Relaxed structures: Ag2Al2SSe3

In Ag2Al2SSe3, a fraction x of the Al atoms was replaced by Ga. Every composition used one cell of 8 atoms with 2 of these sites, and the atoms and the lattice relaxed.

Ag2Al2SSe3 (C2), relaxed in r2SCAN (VASP):
{"group": "C2", "cell": {"a": 12.223, "b": 5.98, "c": 5.874, "beta": 118.34}, "sites": [["Ag", "4c", 0.1152, 0.9946, 0.8373], ["Al", "4c", 0.1235, 0.4855, 0.3773], ["S", "2b", 0, 0.2936, 0.5], ["Se", "2a", 0, 0.704, 0], ["Se", "4c", 0.245, 0.2297, 0.2783]]}

Ag2Al2SSe3 (C2), relaxed in PBEsol (VASP):
{"group": "C2", "cell": {"a": 12.273, "b": 5.882, "c": 5.789, "beta": 117.89}, "sites": [["Ag", "4c", 0.1149, 0.9927, 0.8306], ["Al", "4c", 0.1237, 0.4865, 0.3765], ["S", "2b", 0, 0.2891, 0.5], ["Se", "2a", 0, 0.7148, 0], ["Se", "4c", 0.2435, 0.2274, 0.2682]]}

Ag2Al2SSe3 (C2), relaxed in LDA (GPAW):
{"group": "C2", "cell": {"a": 12.194, "b": 5.812, "c": 5.711, "beta": 117.84}, "sites": [["Ag", "4c", 0.1141, 0.9909, 0.8254], ["Al", "4c", 0.1242, 0.4874, 0.3761], ["S", "2b", 0, 0.2894, 0.5], ["Se", "2a", 0, 0.7189, 0], ["Se", "4c", 0.2424, 0.2261, 0.2642]]}

Ag2AlGaSSe3 (P1), relaxed in PBEsol (VASP):
8
Lattice="6.1471 -2.9444 0.0424 6.1493 2.9489 0.0445 -2.7456 0.0009 5.1018" pbc="T T T"
Ag 10.41 -0.031 0.949
Se 2.275 1.333 1.377
Ga 6.652 -0.071 1.972
S 4.77 -1.254 2.599
Al 2.92 -0.079 3.212
Se 7.296 1.352 3.815
Ag -0.877 -0.053 4.246
Se 3.385 1.283 5.138

Ag2AlGaSSe3 (P1), relaxed in LDA (GPAW):
8
Lattice="6.1176 -2.9052 0.0648 6.1207 2.9115 0.066 -2.714 -0.0004 5.0417" pbc="T T T"
Ag 10.364 -0.029 0.968
Se 2.282 1.313 1.363
Ga 6.632 -0.067 1.975
S 4.751 -1.258 2.591
Al 2.917 -0.081 3.193
Se 7.265 1.341 3.817
Ag -0.858 -0.048 4.209
Se 3.389 1.281 5.095

Ag2AlGaSSe3 (P1), relaxed in HSE06 (VASP):
8
Lattice="6.144 -2.991 -0.0003 6.1472 2.9977 0.0011 -2.7805 -0.0002 5.2197" pbc="T T T"
Ag 10.425 0.001 0.769
Se 2.284 1.39 1.476
Ga 6.613 -0.09 1.973
S 4.743 -1.281 2.613
Al 2.913 -0.101 3.246
Se 7.25 1.414 3.753
Ag -0.928 -0.014 4.455
Se 3.352 1.205 5.208

Ag2Ga2SSe3 (C2), relaxed in r2SCAN (VASP):
{"group": "C2", "cell": {"a": 12.295, "b": 6.006, "c": 5.881, "beta": 118.4}, "sites": [["Ag", "4c", 0.1139, 0.9917, 0.8274], ["Ga", "4c", 0.1244, 0.4875, 0.3761], ["S", "2b", 0, 0.2913, 0.5], ["Se", "2a", 0, 0.7127, 0], ["Se", "4c", 0.243, 0.2274, 0.2695]]}

Ag2Ga2SSe3 (C2), relaxed in LDA (GPAW):
{"group": "C2", "cell": {"a": 12.28, "b": 5.832, "c": 5.729, "beta": 117.66}, "sites": [["Ag", "4c", 0.1146, 0.9916, 0.8281], ["Ga", "4c", 0.1249, 0.4878, 0.3752], ["S", "2b", 0, 0.2815, 0.5], ["Se", "2a", 0, 0.7237, 0], ["Se", "4c", 0.2433, 0.2266, 0.2593]]}
